Relaxed structures: InSe

A second layer was laid on a sheet of InSe, in different stackings. The atoms and the in-plane lattice relaxed, and the threefold axis kept the layers from sliding.

A sheet of InSe, two layers, turned 180°, Se over In, relaxed in PBE+D3(BJ) (VASP):
8
Lattice="4.0304 0 0 -2.0152 3.4904 0 0 0 26.78" pbc="T T F"
Se 0 0 6.506
In 2.015 1.163 7.801
In 2.015 1.163 10.595
Se 0 0 11.886
Se 2.015 1.163 14.894
In 0 0 16.185
In 0 0 18.979
Se 2.015 1.163 20.274

A sheet of InSe, two layers, turned 180°, Se over Se, relaxed in PBE+D3(BJ) (VASP):
8
Lattice="4.024 0 0 -2.012 3.4849 0 0 0 27.48" pbc="T T F"
Se 0 0 6.501
In 2.012 1.162 7.799
In 2.012 1.162 10.593
Se 0 0 11.891
Se 0 0 15.589
In 0 2.323 16.887
In 0 2.323 19.681
Se 0 0 20.979
